Relaxed structures: InGa3N4

In InGa3N4, one Ga atom in 18 (site 3 of 6) was replaced by Cd or Sn. All runs used one cell of 48 atoms, in which the atoms and the lattice relaxed.

InGa3N4 (P3m1), relaxed in HSE06:
{"group": "P3m1", "cell": {"a": 3.267, "c": 21.383}, "sites": [["Ga", "1a", 0, 0, 0.1222], ["Ga", "1a", 0, 0, 0.3827], ["Ga", "1a", 0, 0, 0.6222], ["Ga", "1c", "2/3", "1/3", 0.0025], ["Ga", "1c", "2/3", "1/3", 0.5024], ["Ga", "1c", "2/3", "1/3", 0.742], ["In", "1a", 0, 0, 0.8722], ["In", "1c", "2/3", "1/3", 0.2524], ["N", "1a", 0, 0, 0.0311], ["N", "1a", 0, 0, 0.2926], ["N", "1a", 0, 0, 0.5312], ["N", "1a", 0, 0, 0.7708], ["N", "1c", "2/3", "1/3", 0.151], ["N", "1c", "2/3", "1/3", 0.4113], ["N", "1c", "2/3", "1/3", 0.6509], ["N", "1c", "2/3", "1/3", 0.9124]]}

Cd substituting for Ga (site 3 of 6) in InGa3N4 (P3m1), 1 in 18, relaxed in r2SCAN:
{"group": "P31m", "cell": {"a": 5.685, "c": 21.544}, "sites": [["Cd", "1a", 0, 0, 0.5043], ["Ga", "1a", 0, 0, 0.0025], ["Ga", "1a", 0, 0, 0.7418], ["Ga", "2b", "1/3", "2/3", 0.0026], ["Ga", "2b", "1/3", "2/3", 0.5023], ["Ga", "2b", "1/3", "2/3", 0.7437], ["Ga", "3c", 0, 0.6599, 0.6237], ["Ga", "3c", 0, 0.6655, 0.3812], ["Ga", "3c", 0, 0.6679, 0.1212], ["In", "1a", 0, 0, 0.253], ["In", "2b", "1/3", "2/3", 0.2496], ["In", "3c", 0, 0.6672, 0.8726], ["N", "1a", 0, 0, 0.1507], ["N", "1a", 0, 0, 0.4014], ["N", "1a", 0, 0, 0.6507], ["N", "1a", 0, 0, 0.9134], ["N", "2b", "1/3", "2/3", 0.149], ["N", "2b", "1/3", "2/3", 0.4105], ["N", "2b", "1/3", "2/3", 0.6543], ["N", "2b", "1/3", "2/3", 0.9133], ["N", "3c", 0, 0.6283, 0.5348], ["N", "3c", 0, 0.662, 0.2908], ["N", "3c", 0, 0.6671, 0.0308], ["N", "3c", 0, 0.6679, 0.772]]}

Cd substituting for Ga (site 3 of 6) in InGa3N4 (P3m1), 1 in 18, relaxed in PBEsol:
{"group": "P31m", "cell": {"a": 5.678, "c": 21.532}, "sites": [["Cd", "1a", 0, 0, 0.5041], ["Ga", "1a", 0, 0, 0.0025], ["Ga", "1a", 0, 0, 0.7419], ["Ga", "2b", "1/3", "2/3", 0.0026], ["Ga", "2b", "1/3", "2/3", 0.5023], ["Ga", "2b", "1/3", "2/3", 0.7438], ["Ga", "3c", 0, 0.6605, 0.6237], ["Ga", "3c", 0, 0.6656, 0.3813], ["Ga", "3c", 0, 0.6678, 0.1214], ["In", "1a", 0, 0, 0.2527], ["In", "2b", "1/3", "2/3", 0.2495], ["In", "3c", 0, 0.6672, 0.8724], ["N", "1a", 0, 0, 0.1508], ["N", "1a", 0, 0, 0.4017], ["N", "1a", 0, 0, 0.6509], ["N", "1a", 0, 0, 0.9133], ["N", "2b", "1/3", "2/3", 0.1491], ["N", "2b", "1/3", "2/3", 0.4105], ["N", "2b", "1/3", "2/3", 0.6542], ["N", "2b", "1/3", "2/3", 0.9132], ["N", "3c", 0, 0.6303, 0.5347], ["N", "3c", 0, 0.6623, 0.2908], ["N", "3c", 0, 0.667, 0.0309], ["N", "3c", 0, 0.6679, 0.7721]]}

Cd substituting for Ga (site 3 of 6) in InGa3N4 (P3m1), 1 in 18, relaxed in HSE06:
{"group": "P31m", "cell": {"a": 5.684, "c": 21.502}, "sites": [["Cd", "1a", 0, 0, 0.5039], ["Ga", "1a", 0, 0, 0.0023], ["Ga", "1a", 0, 0, 0.7424], ["Ga", "2b", "1/3", "2/3", 0.0024], ["Ga", "2b", "1/3", "2/3", 0.5021], ["Ga", "2b", "1/3", "2/3", 0.7443], ["Ga", "3c", 0, 0.6601, 0.6242], ["Ga", "3c", 0, 0.666, 0.3806], ["Ga", "3c", 0, 0.6678, 0.1212], ["In", "1a", 0, 0, 0.2528], ["In", "2b", "1/3", "2/3", 0.2495], ["In", "3c", 0, 0.6671, 0.873], ["N", "1a", 0, 0, 0.1509], ["N", "1a", 0, 0, 0.4014], ["N", "1a", 0, 0, 0.651], ["N", "1a", 0, 0, 0.913], ["N", "2b", "1/3", "2/3", 0.1492], ["N", "2b", "1/3", "2/3", 0.4103], ["N", "2b", "1/3", "2/3", 0.6545], ["N", "2b", "1/3", "2/3", 0.9129], ["N", "3c", 0, 0.6295, 0.5349], ["N", "3c", 0, 0.6622, 0.2901], ["N", "3c", 0, 0.6671, 0.0307], ["N", "3c", 0, 0.6679, 0.7725]]}

Sn substituting for Ga (site 3 of 6) in InGa3N4 (P3m1), 1 in 18, relaxed in r2SCAN:
{"group": "P31m", "cell": {"a": 5.69, "c": 21.578}, "sites": [["Ga", "1a", 0, 0, 0.0023], ["Ga", "1a", 0, 0, 0.7434], ["Ga", "2b", "1/3", "2/3", 0.0023], ["Ga", "2b", "1/3", "2/3", 0.5018], ["Ga", "2b", "1/3", "2/3", 0.7445], ["Ga", "3c", 0, 0.661, 0.3796], ["Ga", "3c", 0, 0.6622, 0.6264], ["Ga", "3c", 0, 0.667, 0.1208], ["In", "1a", 0, 0, 0.2507], ["In", "2b", "1/3", "2/3", 0.2496], ["In", "3c", 0, 0.6669, 0.8728], ["N", "1a", 0, 0, 0.1501], ["N", "1a", 0, 0, 0.4078], ["N", "1a", 0, 0, 0.6501], ["N", "1a", 0, 0, 0.9132], ["N", "2b", "1/3", "2/3", 0.1494], ["N", "2b", "1/3", "2/3", 0.4116], ["N", "2b", "1/3", "2/3", 0.6526], ["N", "2b", "1/3", "2/3", 0.9131], ["N", "3c", 0, 0.65, 0.5338], ["N", "3c", 0, 0.6652, 0.2917], ["N", "3c", 0, 0.6668, 0.0308], ["N", "3c", 0, 0.6675, 0.7704], ["Sn", "1a", 0, 0, 0.5038]]}

Sn substituting for Ga (site 3 of 6) in InGa3N4 (P3m1), 1 in 18, relaxed in PBEsol:
{"group": "P31m", "cell": {"a": 5.686, "c": 21.56}, "sites": [["Ga", "1a", 0, 0, 0.0023], ["Ga", "1a", 0, 0, 0.7436], ["Ga", "2b", "1/3", "2/3", 0.0023], ["Ga", "2b", "1/3", "2/3", 0.5017], ["Ga", "2b", "1/3", "2/3", 0.7447], ["Ga", "3c", 0, 0.661, 0.3795], ["Ga", "3c", 0, 0.6623, 0.6264], ["Ga", "3c", 0, 0.667, 0.1209], ["In", "1a", 0, 0, 0.2505], ["In", "2b", "1/3", "2/3", 0.2494], ["In", "3c", 0, 0.667, 0.8727], ["N", "1a", 0, 0, 0.1501], ["N", "1a", 0, 0, 0.4075], ["N", "1a", 0, 0, 0.6503], ["N", "1a", 0, 0, 0.913], ["N", "2b", "1/3", "2/3", 0.1495], ["N", "2b", "1/3", "2/3", 0.4114], ["N", "2b", "1/3", "2/3", 0.6529], ["N", "2b", "1/3", "2/3", 0.9129], ["N", "3c", 0, 0.6495, 0.5339], ["N", "3c", 0, 0.6653, 0.2915], ["N", "3c", 0, 0.6668, 0.0307], ["N", "3c", 0, 0.6675, 0.7707], ["Sn", "1a", 0, 0, 0.5037]]}
